Relaxed structures: NaLuSe2

In NaLuSe2, a fraction x of the Se atoms was replaced by S. Every composition used one cell of 16 atoms with 8 of these sites, and the atoms and the lattice relaxed.

NaLuSe2 (R-3m), relaxed in HSE06 (VASP):
{"group": "R-3m", "cell": {"a": 4.062, "c": 20.863}, "sites": [["Lu", "3b", 0, 0, 0.5], ["Na", "3a", 0, 0, 0], ["Se", "6c", 0, 0, 0.2422]]}

Na4Lu4Se5S3 (Cm), relaxed in PBEsol (GPAW):
{"group": "Cm", "cell": {"a": 13.679, "b": 7.898, "c": 8.188, "beta": 123.86}, "sites": [["Lu", "2a", 0.4973, 0, 0.4968], ["Lu", "2a", 0.4994, 0.5, 0.4979], ["Lu", "4b", 0.2497, 0.2477, 0.497], ["Na", "2a", 0.0043, 0, 0.0034], ["Na", "2a", 0.499, 0, 0.9974], ["Na", "4b", 0.2495, 0.2461, 0.0036], ["S", "2a", 0.2357, 0, 0.7087], ["S", "2a", 0.262, 0, 0.2842], ["S", "2a", 0.2626, 0.5, 0.2877], ["Se", "2a", 0.2427, 0.5, 0.7297], ["Se", "4b", 0.0046, 0.2509, 0.2647], ["Se", "4b", 0.4945, 0.25, 0.7319]]}

Na4Lu4Se5S3 (Cm), relaxed in r2SCAN (VASP):
{"group": "Cm", "cell": {"a": 13.822, "b": 7.981, "c": 8.22, "beta": 124.1}, "sites": [["Lu", "2a", 0.0006, 0, 0.5019], ["Lu", "2a", 0.0028, 0.5, 0.503], ["Lu", "4b", 0.2502, 0.2525, 0.5031], ["Na", "2a", 0.0002, 0.5, 0.0012], ["Na", "2a", 0.4962, 0.5, 0.9966], ["Na", "4b", 0.2503, 0.2539, 0.9966], ["S", "2a", 0.2377, 0, 0.7137], ["S", "2a", 0.2386, 0.5, 0.7177], ["S", "2a", 0.2638, 0.5, 0.2901], ["Se", "2a", 0.2573, 0, 0.2701], ["Se", "4b", 0.0052, 0.2501, 0.2671], ["Se", "4b", 0.4957, 0.2492, 0.7361]]}

NaLuSeS (P2/m), relaxed in HSE06 (VASP):
{"group": "P2/m", "cell": {"a": 6.896, "b": 3.982, "c": 7.199, "beta": 108.59}, "sites": [["Lu", "1f", 0, 0.5, 0.5], ["Lu", "1g", 0.5, 0, 0.5], ["Na", "1a", 0, 0, 0], ["Na", "1e", 0.5, 0.5, 0], ["S", "2n", 0.2612, 0.5, 0.2874], ["Se", "2m", 0.2439, 0, 0.7357]]}

NaLuSeS (P2/m), relaxed in PBEsol (GPAW):
{"group": "P2/m", "cell": {"a": 6.806, "b": 3.93, "c": 7.137, "beta": 108.52}, "sites": [["Lu", "1f", 0, 0.5, 0.5], ["Lu", "1g", 0.5, 0, 0.5], ["Na", "1a", 0, 0, 0], ["Na", "1e", 0.5, 0.5, 0], ["S", "2n", 0.2611, 0.5, 0.2868], ["Se", "2m", 0.2442, 0, 0.7357]]}

NaLuSeS (P2/m), relaxed in r2SCAN (VASP):
{"group": "P2/m", "cell": {"a": 6.873, "b": 3.969, "c": 7.153, "beta": 108.66}, "sites": [["Lu", "1f", 0, 0.5, 0.5], ["Lu", "1g", 0.5, 0, 0.5], ["Na", "1a", 0, 0, 0], ["Na", "1e", 0.5, 0.5, 0], ["S", "2n", 0.2606, 0.5, 0.2854], ["Se", "2m", 0.2444, 0, 0.7367]]}

Na4Lu4SeS7 (R3m), relaxed in PBEsol (GPAW):
{"group": "R3m", "cell": {"a": 7.74, "c": 19.886}, "sites": [["Lu", "3a", 0, 0, 0.0008], ["Lu", "9b", 0.1679, 0.3359, 0.3343], ["Na", "3a", 0, 0, 0.5009], ["Na", "9b", 0.0071, 0.5035, 0.4988], ["S", "3a", 0, 0, 0.7418], ["S", "9b", 0.1667, 0.3334, 0.5934], ["S", "9b", 0.1673, 0.3345, 0.0745], ["Se", "3a", 0, 0, 0.2534]]}

Na4Lu4SeS7 (R3m), relaxed in r2SCAN (VASP):
{"group": "R3m", "cell": {"a": 7.816, "c": 19.906}, "sites": [["Lu", "3a", 0, 0, 0.001], ["Lu", "9b", 0.1677, 0.3353, 0.3342], ["Na", "3a", 0, 0, 0.501], ["Na", "9b", 0.0085, 0.5042, 0.4989], ["S", "3a", 0, 0, 0.7421], ["S", "9b", 0.1667, 0.3334, 0.593], ["S", "9b", 0.1673, 0.3346, 0.0749], ["Se", "3a", 0, 0, 0.2529]]}

NaLuS2 (R-3m), relaxed in HSE06 (VASP):
{"group": "R-3m", "cell": {"a": 3.9, "c": 19.918}, "sites": [["Lu", "3b", 0, 0, 0.5], ["Na", "3a", 0, 0, 0], ["S", "6c", 0, 0, 0.2414]]}
